Relaxed structures: Ca3Ag2Al7

One point defect at a time was put into Ca3Ag2Al7: Ca vacancy (20-fold site); Ca vacancy (16-fold site); C interstitial. The perfect cell has 48 atoms. Its lattice was held, and the atoms relaxed.

Ca3Ag2Al7 (R-3m), relaxed in r2SCAN+D3(BJ)-ATM+SOC:
{"group": "R-3m", "cell": {"a": 5.574, "c": 26.599}, "sites": [["Ag", "6c", 0, 0, 0.3355], ["Al", "3b", 0, 0, 0.5], ["Al", "18h", 0.0058, 0.5029, 0.9178], ["Ca", "3a", 0, 0, 0], ["Ca", "6c", 0, 0, 0.1435]]}

A neutral Ca vacancy (20-fold site) in Ca3Ag2Al7 (R-3m), 48-atom cell, relaxed in r2SCAN:
{"group": "R-3m", "cell": {"a": 11.205, "c": 26.716}, "sites": [["Ag", "6c", 0, 0, 0.3355], ["Ag", "18h", 0.0131, 0.5066, 0.6646], ["Al", "3b", 0, 0, 0.5], ["Al", "9d", 0, 0.5, 0.5], ["Al", "18h", 0.0823, 0.1646, 0.7478], ["Al", "18h", 0.0847, 0.1694, 0.585], ["Al", "36i", 0.0032, 0.2539, 0.0824], ["Ca", "6c", 0, 0, 0.1402], ["Ca", "9e", 0, 0.5, 0], ["Ca", "18h", 0.0009, 0.5005, 0.8565]]}

A neutral Ca vacancy (20-fold site) in Ca3Ag2Al7 (R-3m), 48-atom cell, relaxed in PBEsol:
{"group": "R-3m", "cell": {"a": 11.153, "c": 26.538}, "sites": [["Ag", "6c", 0, 0, 0.3355], ["Ag", "18h", 0.0125, 0.5063, 0.6646], ["Al", "3b", 0, 0, 0.5], ["Al", "9d", 0, 0.5, 0.5], ["Al", "18h", 0.0823, 0.1646, 0.7476], ["Al", "18h", 0.0848, 0.1696, 0.5853], ["Al", "36i", 0.0032, 0.2538, 0.0823], ["Ca", "6c", 0, 0, 0.1404], ["Ca", "9e", 0, 0.5, 0], ["Ca", "18h", 0.0009, 0.5005, 0.8564]]}

A neutral Ca vacancy (20-fold site) in Ca3Ag2Al7 (R-3m), 48-atom cell, relaxed in r2SCAN+D3(BJ)-ATM+SOC:
{"group": "R-3m", "cell": {"a": 11.149, "c": 26.599}, "sites": [["Ag", "6c", 0, 0, 0.3355], ["Ag", "18h", 0.0135, 0.5068, 0.6646], ["Al", "3b", 0, 0, 0.5], ["Al", "9d", 0, 0.5, 0.5], ["Al", "18h", 0.0823, 0.1647, 0.7478], ["Al", "18h", 0.0847, 0.1695, 0.585], ["Al", "36i", 0.0032, 0.2537, 0.0825], ["Ca", "6c", 0, 0, 0.1404], ["Ca", "9e", 0, 0.5, 0], ["Ca", "18h", 0.0009, 0.5004, 0.8565]]}

A neutral Ca vacancy (16-fold site) in Ca3Ag2Al7 (R-3m), 48-atom cell, relaxed in r2SCAN:
{"group": "R3m", "cell": {"a": 11.205, "c": 26.716}, "sites": [["Ag", "3a", 0, 0, 0.1631], ["Ag", "3a", 0, 0, 0.8362], ["Ag", "9b", 0.0005, 0.5002, 0.1645], ["Ag", "9b", 0.1686, 0.3373, 0.1684], ["Al", "3a", 0, 0, 0.0002], ["Al", "9b", 0.0818, 0.1636, 0.2476], ["Al", "9b", 0.0855, 0.171, 0.0841], ["Al", "9b", 0.1634, 0.0817, 0.7514], ["Al", "9b", 0.1671, 0.3341, 0.3336], ["Al", "9b", 0.1697, 0.0849, 0.9162], ["Al", "18c", 0.0025, 0.2524, 0.5825], ["Al", "18c", 0.0848, 0.4165, 0.0842], ["Ca", "3a", 0, 0, 0.4967], ["Ca", "3a", 0, 0, 0.6428], ["Ca", "9b", 0.1669, 0.3338, 0.6901], ["Ca", "9b", 0.1669, 0.3338, 0.834], ["Ca", "9b", 0.1725, 0.345, 0.9781]]}

A neutral Ca vacancy (16-fold site) in Ca3Ag2Al7 (R-3m), 48-atom cell, relaxed in PBEsol:
{"group": "R3m", "cell": {"a": 11.153, "c": 26.538}, "sites": [["Ag", "3a", 0, 0, 0.3362], ["Ag", "3a", 0, 0, 0.6632], ["Ag", "9b", 0.0004, 0.5002, 0.6645], ["Ag", "9b", 0.1687, 0.3374, 0.6684], ["Al", "3a", 0, 0, 0.5002], ["Al", "9b", 0.0819, 0.1637, 0.7475], ["Al", "9b", 0.0855, 0.1709, 0.5843], ["Al", "9b", 0.1633, 0.0816, 0.2515], ["Al", "9b", 0.167, 0.334, 0.8335], ["Al", "9b", 0.1698, 0.0849, 0.4161], ["Al", "18c", 0.0027, 0.2524, 0.0823], ["Al", "18c", 0.0848, 0.4163, 0.5843], ["Ca", "3a", 0, 0, 0.1428], ["Ca", "3a", 0, 0, 0.9973], ["Ca", "9b", 0.1669, 0.3337, 0.3341], ["Ca", "9b", 0.1669, 0.3339, 0.19], ["Ca", "9b", 0.1725, 0.3451, 0.4782]]}

A neutral Ca vacancy (16-fold site) in Ca3Ag2Al7 (R-3m), 48-atom cell, relaxed in r2SCAN+D3(BJ)-ATM+SOC:
{"group": "R3m", "cell": {"a": 11.149, "c": 26.599}, "sites": [["Ag", "3a", 0, 0, 0.3361], ["Ag", "3a", 0, 0, 0.6632], ["Ag", "9b", 0.0004, 0.5002, 0.6646], ["Ag", "9b", 0.1686, 0.3371, 0.6684], ["Al", "3a", 0, 0, 0.5002], ["Al", "9b", 0.0818, 0.1636, 0.7478], ["Al", "9b", 0.0855, 0.171, 0.5841], ["Al", "9b", 0.1635, 0.0817, 0.2513], ["Al", "9b", 0.167, 0.3339, 0.8335], ["Al", "9b", 0.1697, 0.0848, 0.4163], ["Al", "18c", 0.0025, 0.2524, 0.0825], ["Al", "18c", 0.0851, 0.4167, 0.5841], ["Ca", "3a", 0, 0, 0.1428], ["Ca", "3a", 0, 0, 0.9969], ["Ca", "9b", 0.1669, 0.3337, 0.334], ["Ca", "9b", 0.1669, 0.3338, 0.1901], ["Ca", "9b", 0.1723, 0.3446, 0.4781]]}

A neutral C interstitial in Ca3Ag2Al7 (R-3m), 48-atom cell, relaxed in r2SCAN:
49
Lattice="0 6.4692 8.9052 -5.6025 -3.2346 8.9052 5.6025 -3.2346 8.9052" pbc="T T T"
Ca -0.069 -0.052 3.797
Al 2.775 -1.603 4.439
Al -1.398 -0.804 6.674
Al 1.351 -0.781 6.692
Al -0.027 1.606 6.7
Ca -0.035 -3.167 8.803
Ag -2.805 -1.576 8.832
Ag 2.807 -1.566 8.812
Ag -0.034 0.02 8.938
Ca 2.735 1.633 8.889
Ag -0.105 3.277 8.891
Al -2.862 -3.181 11.09
Al 2.794 -3.142 11.059
Al -4.198 -0.787 11.088
Al -1.424 -0.832 11.066
Al 1.433 -0.761 11.069
Al 4.179 -0.842 11.087
Al 0.003 1.642 11.099
Al -1.695 3.817 11.122
Al 1.343 4.022 11.101
Ca -0.059 -3.161 12.738
Ca 2.855 1.647 12.699
Ca -2.685 1.397 12.919
Al 5.585 0.007 13.333
Al 0.062 -0.006 13.36
Ca 2.797 -1.628 13.943
Ca -2.826 -1.649 13.988
Ca 0.015 3.226 13.976
Al -1.367 -4.012 15.613
Al 1.376 -4.05 15.575
Al 0.005 -1.655 15.592
Al 1.431 0.837 15.624
Al 4.181 0.825 15.571
Al 2.812 3.241 15.56
Al -4.201 0.801 15.671
Al -1.413 0.819 15.658
Al -2.8 3.184 15.662
Ag -0.05 -0.074 17.722
Ca 0.017 -6.389 17.788
Ca 2.787 -1.607 17.781
Ag 2.928 1.719 17.778
Ag -0.012 -3.121 17.918
Ag -2.858 1.619 17.888
Al 1.148 1.268 19.634
Al -1.436 0.818 19.981
Al 0.389 -1.348 20.12
C 1.967 -0.017 20.812
Al 2.704 1.469 22.196
Ca 0.064 0.008 22.824

A neutral C interstitial in Ca3Ag2Al7 (R-3m), 48-atom cell, relaxed in PBEsol:
49
Lattice="0 6.4391 8.8459 -5.5764 -3.2196 8.8459 5.5764 -3.2196 8.8459" pbc="T T T"
Ca -0.066 -0.048 3.775
Al 2.763 -1.595 4.409
Al -1.392 -0.798 6.629
Al 1.346 -0.777 6.652
Al -0.028 1.598 6.66
Ca -0.035 -3.152 8.74
Ag -2.789 -1.568 8.775
Ag 2.794 -1.563 8.758
Ca 2.72 1.623 8.834
Ag -0.106 3.262 8.831
Ag -0.033 0.018 8.876
Al -2.844 -3.169 11.011
Al 2.797 -3.13 10.989
Al -4.174 -0.786 11.01
Al -1.414 -0.83 10.992
Al 1.429 -0.765 10.991
Al 4.166 -0.827 11.01
Al 0.004 1.632 11.02
Al -1.683 3.796 11.042
Al 1.319 4.007 11.026
Ca 2.838 1.638 12.617
Ca -0.058 -3.148 12.655
Ca -2.673 1.392 12.831
Al 5.562 0.007 13.244
Al 0.062 -0.006 13.271
Ca 2.785 -1.619 13.849
Ca -2.812 -1.643 13.895
Ca 0.015 3.211 13.883
Al -1.361 -3.993 15.515
Al 1.366 -4.028 15.482
Al 0.006 -1.648 15.487
Al 1.423 0.836 15.53
Al 4.16 0.823 15.467
Al 2.799 3.225 15.46
Al -4.18 0.798 15.567
Al -1.41 0.818 15.554
Al -2.789 3.172 15.558
Ag -0.057 -0.079 17.605
Ca 0.018 -6.358 17.67
Ca 2.773 -1.598 17.663
Ag 2.92 1.713 17.659
Ag -0.009 -3.102 17.795
Ag -2.848 1.609 17.768
Al 1.133 1.276 19.496
Al -1.437 0.796 19.845
Al 0.387 -1.35 19.981
C 1.953 -0.018 20.675
Al 2.69 1.469 22.051
Ca 0.066 0.01 22.666

A neutral C interstitial in Ca3Ag2Al7 (R-3m), 48-atom cell, relaxed in r2SCAN+D3(BJ)-ATM+SOC:
49
Lattice="0 6.4368 8.8664 -5.5744 -3.2184 8.8664 5.5744 -3.2184 8.8664" pbc="T T T"
Ca -0.068 -0.05 3.783
Al 2.76 -1.595 4.42
Al -1.392 -0.8 6.642
Al 1.345 -0.777 6.662
Al -0.027 1.598 6.67
Ca -0.035 -3.151 8.763
Ag -2.791 -1.568 8.794
Ag 2.794 -1.558 8.775
Ag -0.034 0.02 8.897
Ca 2.722 1.625 8.853
Ag -0.104 3.26 8.852
Al -2.847 -3.166 11.043
Al 2.784 -3.126 11.013
Al -4.176 -0.785 11.041
Al -1.415 -0.829 11.019
Al 1.427 -0.759 11.022
Al 4.16 -0.833 11.04
Al 0.004 1.632 11.051
Al -1.68 3.801 11.073
Al 1.33 4.004 11.054
Ca 2.839 1.639 12.645
Ca -0.058 -3.146 12.684
Ca -2.67 1.387 12.865
Al 0.063 -0.006 13.302
Al 5.558 0.006 13.276
Ca -2.81 -1.64 13.925
Ca 2.784 -1.62 13.881
Ca 0.014 3.21 13.913
Al -1.36 -3.992 15.544
Al 1.368 -4.03 15.507
Al 0.005 -1.646 15.523
Al 4.159 0.821 15.502
Al 2.798 3.225 15.491
Al -4.18 0.798 15.602
Al -1.406 0.816 15.588
Al 1.423 0.834 15.557
Al -2.788 3.169 15.591
Ag -0.051 -0.073 17.645
Ca 0.017 -6.358 17.712
Ca 2.772 -1.597 17.707
Ag 2.913 1.711 17.7
Ag -0.012 -3.106 17.837
Ag -2.844 1.611 17.809
Al 1.14 1.265 19.55
Al -1.432 0.81 19.896
Al 0.382 -1.347 20.032
C 1.959 -0.02 20.72
Al 2.692 1.466 22.101
Ca 0.061 0.008 22.724
